Relaxed structures: InBiS2

Hydrostatic pressure was applied to InBiS2. The atoms and the lattice relaxed at each pressure.

InBiS2 (C2/m), relaxed in PBEsol (our DFT code):
{"group": "C2/m", "cell": {"a": 16.919, "b": 3.748, "c": 6.463, "beta": 97.08}, "sites": [["Bi", "4i", 0.2496, 0, 0.7197], ["In", "2a", 0, 0, 0], ["In", "2d", 0, 0.5, 0.5], ["S", "4i", 0.0856, 0.5, 0.1958], ["S", "4i", 0.0872, 0, 0.6919]]}

InBiS2 (C2/m), relaxed in r2SCAN (our DFT code):
{"group": "C2/m", "cell": {"a": 17.003, "b": 3.781, "c": 6.536, "beta": 96.92}, "sites": [["Bi", "4i", 0.2493, 0, 0.7153], ["In", "2a", 0, 0, 0], ["In", "2d", 0, 0.5, 0.5], ["S", "4i", 0.0845, 0.5, 0.1952], ["S", "4i", 0.0867, 0, 0.6906]]}

InBiS2 (C2/m), relaxed in TM (VASP):
{"group": "C2/m", "cell": {"a": 16.98, "b": 3.74, "c": 6.433, "beta": 95.44}, "sites": [["Bi", "4i", 0.2494, 0, 0.7209], ["In", "2a", 0, 0, 0], ["In", "2d", 0, 0.5, 0.5], ["S", "4i", 0.086, 0.5, 0.1896], ["S", "4i", 0.0874, 0, 0.6858]]}

InBiS2 (C2/m), relaxed in HSE06 (our DFT code):
{"group": "C2/m", "cell": {"a": 16.949, "b": 3.758, "c": 6.538, "beta": 96.85}, "sites": [["Bi", "4i", 0.2492, 0, 0.7171], ["In", "2a", 0, 0, 0], ["In", "2d", 0, 0.5, 0.5], ["S", "4i", 0.0844, 0.5, 0.1956], ["S", "4i", 0.0867, 0, 0.6907]]}

InBiS2 (C2/m), at 2 GPa, relaxed in PBEsol (our DFT code):
{"group": "C2/m", "cell": {"a": 16.848, "b": 3.698, "c": 6.346, "beta": 96.97}, "sites": [["Bi", "4i", 0.2498, 0, 0.7272], ["In", "2a", 0, 0, 0], ["In", "2d", 0, 0.5, 0.5], ["S", "4i", 0.0868, 0.5, 0.195], ["S", "4i", 0.0879, 0, 0.6925]]}

InBiS2 (C2/m), at 2 GPa, relaxed in r2SCAN (our DFT code):
{"group": "C2/m", "cell": {"a": 16.918, "b": 3.733, "c": 6.426, "beta": 96.77}, "sites": [["Bi", "4i", 0.2496, 0, 0.721], ["In", "2a", 0, 0, 0], ["In", "2d", 0, 0.5, 0.5], ["S", "4i", 0.0857, 0.5, 0.1944], ["S", "4i", 0.0872, 0, 0.6911]]}

InBiS2 (C2/m), at 2 GPa, relaxed in HSE06 (our DFT code):
{"group": "C2/m", "cell": {"a": 16.885, "b": 3.696, "c": 6.432, "beta": 96.98}, "sites": [["Bi", "4i", 0.2496, 0, 0.7271], ["In", "2a", 0, 0, 0], ["In", "2d", 0, 0.5, 0.5], ["S", "4i", 0.0859, 0.5, 0.1962], ["S", "4i", 0.0873, 0, 0.6932]]}

InBiS2 (C2/m), at 4 GPa, relaxed in PBEsol (our DFT code):
{"group": "C2/m", "cell": {"a": 6.231, "b": 3.651, "c": 8.736, "beta": 108.06}, "sites": [["Bi", "2d", 0, 0.5, 0.5], ["In", "2a", 0, 0, 0], ["S", "4i", 0.0885, 0.5, 0.8226]]}

InBiS2 (C2/m), at 8 GPa, relaxed in PBEsol (our DFT code):
{"group": "C2/m", "cell": {"a": 6.025, "b": 3.601, "c": 8.321, "beta": 105.12}, "sites": [["Bi", "2c", 0, 0, 0.5], ["In", "2a", 0, 0, 0], ["S", "4i", 0.2306, 0.5, 0.1869]]}

InBiS2 (C2/m), at 8 GPa, relaxed in r2SCAN (our DFT code):
{"group": "C2/m", "cell": {"a": 6.137, "b": 3.625, "c": 8.682, "beta": 109.17}, "sites": [["Bi", "2c", 0, 0, 0.5], ["In", "2a", 0, 0, 0], ["S", "4i", 0.2487, 0.5, 0.1806]]}

InBiS2 (C2/m), at 8 GPa, relaxed in TM (VASP):
{"group": "C2/m", "cell": {"a": 5.997, "b": 3.602, "c": 8.247, "beta": 103.33}, "sites": [["Bi", "2c", 0, 0, 0.5], ["In", "2a", 0, 0, 0], ["S", "4i", 0.2215, 0.5, 0.1895]]}

InBiS2 (C2/m), at 8 GPa, relaxed in HSE06 (our DFT code):
{"group": "C2/m", "cell": {"a": 6.125, "b": 3.601, "c": 8.675, "beta": 109.27}, "sites": [["Bi", "2c", 0, 0, 0.5], ["In", "2a", 0, 0, 0], ["S", "4i", 0.2496, 0.5, 0.1807]]}
